Relaxed structures: MoCuAl2

Biaxial strain was applied to MoCuAl2 in the (100) plane. Positive strain is tensile. Indices refer to the conventional cell of the ordered crystal (P4/mmm). On the tetragonal axes of the simpler crystal in which Cu and Mo aren't told apart, (100) is of the type {110}. The atoms and the rest of the lattice relaxed, so that the only stress is the imposed one.

MoCuAl2 (P4/mmm), relaxed in r2SCAN (VASP):
{"group": "P4/mmm", "cell": {"a": 3.983, "c": 3.506}, "sites": [["Al", "2e", 0, 0.5, 0.5], ["Cu", "1c", 0.5, 0.5, 0], ["Mo", "1a", 0, 0, 0]]}

MoCuAl2 (P4/mmm), relaxed in PBEsol (VASP):
{"group": "P4/mmm", "cell": {"a": 3.98, "c": 3.489}, "sites": [["Al", "2e", 0, 0.5, 0.5], ["Cu", "1c", 0.5, 0.5, 0], ["Mo", "1a", 0, 0, 0]]}

MoCuAl2 (P4/mmm), relaxed in LDA (GPAW):
{"group": "P4/mmm", "cell": {"a": 3.943, "c": 3.464}, "sites": [["Al", "2e", 0, 0.5, 0.5], ["Cu", "1c", 0.5, 0.5, 0], ["Mo", "1a", 0, 0, 0]]}

MoCuAl2 (P4/mmm), relaxed in OFR2 (VASP):
{"group": "P4/mmm", "cell": {"a": 3.972, "c": 3.495}, "sites": [["Al", "2e", 0, 0.5, 0.5], ["Cu", "1c", 0.5, 0.5, 0], ["Mo", "1a", 0, 0, 0]]}

MoCuAl2 (P4/mmm), relaxed in rSCAN (VASP):
{"group": "P4/mmm", "cell": {"a": 3.985, "c": 3.501}, "sites": [["Al", "2e", 0, 0.5, 0.5], ["Cu", "1c", 0.5, 0.5, 0], ["Mo", "1a", 0, 0, 0]]}

MoCuAl2 (P4/mmm), -2.4% biaxial strain in the (100) plane, relaxed in r2SCAN (VASP):
{"group": "Pmmm", "cell": {"a": 3.422, "b": 3.888, "c": 4.092}, "sites": [["Al", "1d", 0.5, 0, 0.5], ["Al", "1f", 0.5, 0.5, 0], ["Cu", "1g", 0, 0.5, 0.5], ["Mo", "1a", 0, 0, 0]]}

MoCuAl2 (P4/mmm), -2.4% biaxial strain in the (100) plane, relaxed in PBEsol (VASP):
{"group": "Pmmm", "cell": {"a": 3.405, "b": 3.885, "c": 4.084}, "sites": [["Al", "1d", 0.5, 0, 0.5], ["Al", "1f", 0.5, 0.5, 0], ["Cu", "1g", 0, 0.5, 0.5], ["Mo", "1a", 0, 0, 0]]}

MoCuAl2 (P4/mmm), -2.4% biaxial strain in the (100) plane, relaxed in LDA (GPAW):
{"group": "Pmmm", "cell": {"a": 3.381, "b": 3.848, "c": 4.047}, "sites": [["Al", "1d", 0.5, 0, 0.5], ["Al", "1f", 0.5, 0.5, 0], ["Cu", "1g", 0, 0.5, 0.5], ["Mo", "1a", 0, 0, 0]]}

MoCuAl2 (P4/mmm), -2.4% biaxial strain in the (100) plane, relaxed in rSCAN (VASP):
{"group": "Pmmm", "cell": {"a": 3.417, "b": 3.889, "c": 4.092}, "sites": [["Al", "1d", 0.5, 0, 0.5], ["Al", "1f", 0.5, 0.5, 0], ["Cu", "1g", 0, 0.5, 0.5], ["Mo", "1a", 0, 0, 0]]}

MoCuAl2 (P4/mmm), -1.2% biaxial strain in the (100) plane, relaxed in r2SCAN (VASP):
{"group": "Pmmm", "cell": {"a": 3.464, "b": 3.935, "c": 4.042}, "sites": [["Al", "1d", 0.5, 0, 0.5], ["Al", "1f", 0.5, 0.5, 0], ["Cu", "1g", 0, 0.5, 0.5], ["Mo", "1a", 0, 0, 0]]}

MoCuAl2 (P4/mmm), -1.2% biaxial strain in the (100) plane, relaxed in PBEsol (VASP):
{"group": "Pmmm", "cell": {"a": 3.447, "b": 3.932, "c": 4.035}, "sites": [["Al", "1d", 0.5, 0, 0.5], ["Al", "1f", 0.5, 0.5, 0], ["Cu", "1g", 0, 0.5, 0.5], ["Mo", "1a", 0, 0, 0]]}

MoCuAl2 (P4/mmm), -1.2% biaxial strain in the (100) plane, relaxed in LDA (GPAW):
{"group": "Pmmm", "cell": {"a": 3.423, "b": 3.895, "c": 3.997}, "sites": [["Al", "1d", 0.5, 0, 0.5], ["Al", "1f", 0.5, 0.5, 0], ["Cu", "1g", 0, 0.5, 0.5], ["Mo", "1a", 0, 0, 0]]}

MoCuAl2 (P4/mmm), -1.2% biaxial strain in the (100) plane, relaxed in rSCAN (VASP):
{"group": "Pmmm", "cell": {"a": 3.459, "b": 3.937, "c": 4.042}, "sites": [["Al", "1d", 0.5, 0, 0.5], ["Al", "1f", 0.5, 0.5, 0], ["Cu", "1g", 0, 0.5, 0.5], ["Mo", "1a", 0, 0, 0]]}

MoCuAl2 (P4/mmm), +1.2% biaxial strain in the (100) plane, relaxed in r2SCAN (VASP):
{"group": "Pmmm", "cell": {"a": 3.548, "b": 3.919, "c": 4.031}, "sites": [["Al", "1d", 0.5, 0, 0.5], ["Al", "1f", 0.5, 0.5, 0], ["Cu", "1g", 0, 0.5, 0.5], ["Mo", "1a", 0, 0, 0]]}

MoCuAl2 (P4/mmm), +1.2% biaxial strain in the (100) plane, relaxed in PBEsol (VASP):
{"group": "Pmmm", "cell": {"a": 3.531, "b": 3.92, "c": 4.028}, "sites": [["Al", "1d", 0.5, 0, 0.5], ["Al", "1f", 0.5, 0.5, 0], ["Cu", "1g", 0, 0.5, 0.5], ["Mo", "1a", 0, 0, 0]]}

MoCuAl2 (P4/mmm), +1.2% biaxial strain in the (100) plane, relaxed in LDA (GPAW):
{"group": "Pmmm", "cell": {"a": 3.506, "b": 3.882, "c": 3.99}, "sites": [["Al", "1d", 0.5, 0, 0.5], ["Al", "1f", 0.5, 0.5, 0], ["Cu", "1g", 0, 0.5, 0.5], ["Mo", "1a", 0, 0, 0]]}

MoCuAl2 (P4/mmm), +1.2% biaxial strain in the (100) plane, relaxed in rSCAN (VASP):
{"group": "Pmmm", "cell": {"a": 3.543, "b": 3.92, "c": 4.033}, "sites": [["Al", "1d", 0.5, 0, 0.5], ["Al", "1f", 0.5, 0.5, 0], ["Cu", "1g", 0, 0.5, 0.5], ["Mo", "1a", 0, 0, 0]]}

MoCuAl2 (P4/mmm), +2.4% biaxial strain in the (100) plane, relaxed in r2SCAN (VASP):
{"group": "Pmmm", "cell": {"a": 3.59, "b": 3.856, "c": 4.079}, "sites": [["Al", "1d", 0.5, 0, 0.5], ["Al", "1f", 0.5, 0.5, 0], ["Cu", "1g", 0, 0.5, 0.5], ["Mo", "1a", 0, 0, 0]]}

MoCuAl2 (P4/mmm), +2.4% biaxial strain in the (100) plane, relaxed in PBEsol (VASP):
{"group": "Pmmm", "cell": {"a": 3.573, "b": 3.856, "c": 4.076}, "sites": [["Al", "1d", 0.5, 0, 0.5], ["Al", "1f", 0.5, 0.5, 0], ["Cu", "1g", 0, 0.5, 0.5], ["Mo", "1a", 0, 0, 0]]}

MoCuAl2 (P4/mmm), +2.4% biaxial strain in the (100) plane, relaxed in LDA (GPAW):
{"group": "Pmmm", "cell": {"a": 3.548, "b": 3.82, "c": 4.037}, "sites": [["Al", "1d", 0.5, 0, 0.5], ["Al", "1f", 0.5, 0.5, 0], ["Cu", "1g", 0, 0.5, 0.5], ["Mo", "1a", 0, 0, 0]]}

MoCuAl2 (P4/mmm), +2.4% biaxial strain in the (100) plane, relaxed in OFR2 (VASP):
{"group": "Pmmm", "cell": {"a": 3.579, "b": 3.846, "c": 4.067}, "sites": [["Al", "1d", 0.5, 0, 0.5], ["Al", "1f", 0.5, 0.5, 0], ["Cu", "1g", 0, 0.5, 0.5], ["Mo", "1a", 0, 0, 0]]}

MoCuAl2 (P4/mmm), +2.4% biaxial strain in the (100) plane, relaxed in rSCAN (VASP):
{"group": "Pmmm", "cell": {"a": 3.585, "b": 3.859, "c": 4.081}, "sites": [["Al", "1d", 0.5, 0, 0.5], ["Al", "1f", 0.5, 0.5, 0], ["Cu", "1g", 0, 0.5, 0.5], ["Mo", "1a", 0, 0, 0]]}

MoCuAl2 (P4/mmm), +2.4% biaxial strain in the (100) plane, other dimensions held, relaxed in r2SCAN (VASP):
{"group": "Pmmm", "cell": {"a": 3.59, "b": 3.983, "c": 4.079}, "sites": [["Al", "1d", 0.5, 0, 0.5], ["Al", "1f", 0.5, 0.5, 0], ["Cu", "1g", 0, 0.5, 0.5], ["Mo", "1a", 0, 0, 0]]}

MoCuAl2 (P4/mmm), +2.4% biaxial strain in the (100) plane, other dimensions held, relaxed in PBEsol (VASP):
{"group": "Pmmm", "cell": {"a": 3.573, "b": 3.98, "c": 4.076}, "sites": [["Al", "1d", 0.5, 0, 0.5], ["Al", "1f", 0.5, 0.5, 0], ["Cu", "1g", 0, 0.5, 0.5], ["Mo", "1a", 0, 0, 0]]}

MoCuAl2 (P4/mmm), +2.4% biaxial strain in the (100) plane, other dimensions held, relaxed in LDA (GPAW):
{"group": "Pmmm", "cell": {"a": 3.548, "b": 3.943, "c": 4.037}, "sites": [["Al", "1d", 0.5, 0, 0.5], ["Al", "1f", 0.5, 0.5, 0], ["Cu", "1g", 0, 0.5, 0.5], ["Mo", "1a", 0, 0, 0]]}

MoCuAl2 (P4/mmm), +2.4% biaxial strain in the (100) plane, other dimensions held, relaxed in rSCAN (VASP):
{"group": "Pmmm", "cell": {"a": 3.585, "b": 3.985, "c": 4.081}, "sites": [["Al", "1d", 0.5, 0, 0.5], ["Al", "1f", 0.5, 0.5, 0], ["Cu", "1g", 0, 0.5, 0.5], ["Mo", "1a", 0, 0, 0]]}
